Relaxed structures: Re3Ru

Films of Re3Ru with (100) faces were cut to different thicknesses. Each has the bulk's composition, and bare surfaces. Indices refer to the conventional cell of the ordered crystal (Imm2). On the hexagonal axes of the simpler crystal in which Ru and Re aren't told apart, (100) is of the type {11-20}. The in-plane lattice was held at the bulk's, and all atoms relaxed.

Re3Ru (Imm2), relaxed in r2SCAN (VASP):
{"group": "Imm2", "cell": {"a": 2.739, "b": 8.795, "c": 4.782}, "sites": [["Re", "2b", 0, 0.5, 0.6615], ["Re", "4d", 0, 0.2515, 0.3351], ["Ru", "2a", 0, 0, 0.6683]]}

Re3Ru (Imm2), relaxed in PBEsol (VASP):
{"group": "Imm2", "cell": {"a": 2.732, "b": 8.756, "c": 4.761}, "sites": [["Re", "2b", 0, 0.5, 0.6626], ["Re", "4d", 0, 0.2513, 0.3345], ["Ru", "2a", 0, 0, 0.6684]]}

The (100) surface of Re3Ru (Imm2), 4.1 Å film, relaxed in r2SCAN (VASP):
12
Lattice="8.7952 0 0 0 4.7817 0 0 0 15.7317" pbc="T T F"
Re 0 0.583 6.597
Ru 4.398 0.742 6.58
Re 2.297 4.153 6.658
Re 6.498 4.153 6.658
Re 2.024 1.623 7.866
Re 6.772 1.623 7.866
Re 4.398 3.023 7.866
Ru 0 3.162 7.866
Re 0 0.583 9.134
Re 2.297 4.153 9.074
Re 6.498 4.153 9.074
Ru 4.398 0.742 9.152

The (100) surface of Re3Ru (Imm2), 4.1 Å film, relaxed in PBEsol (VASP):
12
Lattice="8.7562 0 0 0 4.7605 0 0 0 15.7317" pbc="T T F"
Re 0 0.603 6.604
Ru 4.378 0.73 6.586
Re 2.268 4.123 6.649
Re 6.489 4.123 6.649
Re 2.056 1.606 7.866
Re 6.701 1.606 7.866
Ru 0 3.141 7.866
Re 4.378 3.05 7.866
Re 0 0.603 9.128
Ru 4.378 0.73 9.146
Re 2.268 4.123 9.082
Re 6.489 4.123 9.082

The (100) surface of Re3Ru (Imm2), 5.5 Å film, relaxed in r2SCAN (VASP):
16
Lattice="8.7952 0 0 0 4.7817 0 0 0 17.0976" pbc="T T F"
Ru 4.398 0.628 6.591
Re 0 0.632 6.745
Re 2.234 4.157 6.686
Re 6.561 4.157 6.686
Re 2.169 1.672 7.821
Re 6.626 1.672 7.821
Re 4.398 3.056 7.77
Ru 0 3.153 7.82
Re 0 0.665 9.328
Ru 4.398 0.762 9.278
Re 2.228 4.063 9.277
Re 6.567 4.063 9.277
Re 2.163 1.767 10.412
Re 6.632 1.767 10.412
Re 4.398 3.022 10.352
Ru 0 3.019 10.506

The (100) surface of Re3Ru (Imm2), 5.5 Å film, relaxed in PBEsol (VASP):
16
Lattice="8.7562 0 0 0 4.7605 0 0 0 17.0976" pbc="T T F"
Ru 4.378 0.637 6.605
Re 0 0.638 6.736
Re 2.221 4.127 6.683
Re 6.535 4.127 6.683
Re 2.162 1.659 7.826
Re 6.594 1.659 7.826
Ru 0 3.142 7.829
Re 4.378 3.053 7.78
Re 0 0.673 9.318
Ru 4.378 0.762 9.268
Re 2.216 4.039 9.272
Re 6.54 4.039 9.272
Re 2.157 1.747 10.415
Re 6.599 1.747 10.415
Re 4.378 3.018 10.361
Ru 0 3.017 10.493

The (100) surface of Re3Ru (Imm2), 6.8 Å film, relaxed in r2SCAN (VASP):
20
Lattice="8.7952 0 0 0 4.7817 0 0 0 18.4635" pbc="T T F"
Re 0 0.647 6.631
Ru 4.398 0.664 6.572
Re 2.229 4.133 6.642
Re 6.567 4.133 6.642
Re 2.163 1.617 7.832
Re 6.632 1.617 7.832
Re 4.398 3.118 7.828
Ru 0 3.175 7.819
Re 0 0.793 9.232
Ru 4.398 0.807 9.232
Re 2.233 4.005 9.232
Re 6.562 4.005 9.232
Re 2.163 1.617 10.632
Re 6.632 1.617 10.632
Re 4.398 3.118 10.635
Ru 0 3.175 10.644
Re 0 0.647 11.833
Re 2.229 4.133 11.822
Re 6.567 4.133 11.822
Ru 4.398 0.664 11.892

The (100) surface of Re3Ru (Imm2), 6.8 Å film, relaxed in PBEsol (VASP):
20
Lattice="8.7562 0 0 0 4.7605 0 0 0 18.4635" pbc="T T F"
Re 0 0.647 6.628
Ru 4.378 0.666 6.587
Re 2.215 4.107 6.638
Re 6.541 4.107 6.638
Re 2.157 1.61 7.837
Re 6.6 1.61 7.837
Re 4.378 3.112 7.84
Ru 0 3.161 7.831
Re 0 0.793 9.232
Ru 4.378 0.803 9.232
Re 2.214 3.984 9.232
Re 6.542 3.984 9.232
Re 2.157 1.61 10.626
Re 6.6 1.61 10.626
Re 4.378 3.112 10.624
Ru 0 3.161 10.632
Re 0 0.647 11.835
Re 2.215 4.107 11.826
Re 6.541 4.107 11.826
Ru 4.378 0.666 11.877

The (100) surface of Re3Ru (Imm2), 8.2 Å film, relaxed in r2SCAN (VASP):
24
Lattice="8.7952 0 0 0 4.7817 0 0 0 19.8294" pbc="T T F"
Ru 4.398 0.669 6.55
Re 0 0.67 6.671
Re 2.217 4.128 6.659
Re 6.578 4.128 6.659
Re 2.183 1.603 7.808
Re 6.612 1.603 7.808
Re 4.398 3.135 7.77
Ru 0 3.183 7.833
Re 0 0.769 9.247
Ru 4.398 0.81 9.222
Re 2.228 3.997 9.231
Re 6.568 3.997 9.231
Re 2.17 1.606 10.599
Re 6.625 1.606 10.599
Ru 0 3.201 10.607
Re 4.398 3.16 10.582
Ru 4.398 0.792 11.996
Re 2.215 3.994 12.022
Re 6.58 3.994 12.022
Re 0 0.744 12.059
Re 2.18 1.737 13.17
Re 6.615 1.737 13.17
Re 4.398 3.061 13.158
Ru 0 3.06 13.28

The (100) surface of Re3Ru (Imm2), 8.2 Å film, relaxed in PBEsol (VASP):
24
Lattice="8.7562 0 0 0 4.7605 0 0 0 19.8294" pbc="T T F"
Ru 4.378 0.672 6.571
Re 0 0.67 6.667
Re 2.204 4.099 6.659
Re 6.552 4.099 6.659
Re 2.171 1.594 7.818
Re 6.585 1.594 7.818
Re 4.378 3.129 7.79
Ru 0 3.171 7.85
Re 0 0.77 9.248
Ru 4.378 0.805 9.223
Re 2.209 3.98 9.233
Re 6.547 3.98 9.233
Re 2.169 1.6 10.597
Re 6.587 1.6 10.597
Ru 0 3.186 10.607
Re 4.378 3.15 10.582
Re 0 0.748 12.039
Ru 4.378 0.791 11.979
Re 2.207 3.974 12.011
Re 6.55 3.974 12.011
Re 2.174 1.719 13.17
Re 6.582 1.719 13.17
Re 4.378 3.05 13.162
Ru 0 3.052 13.258
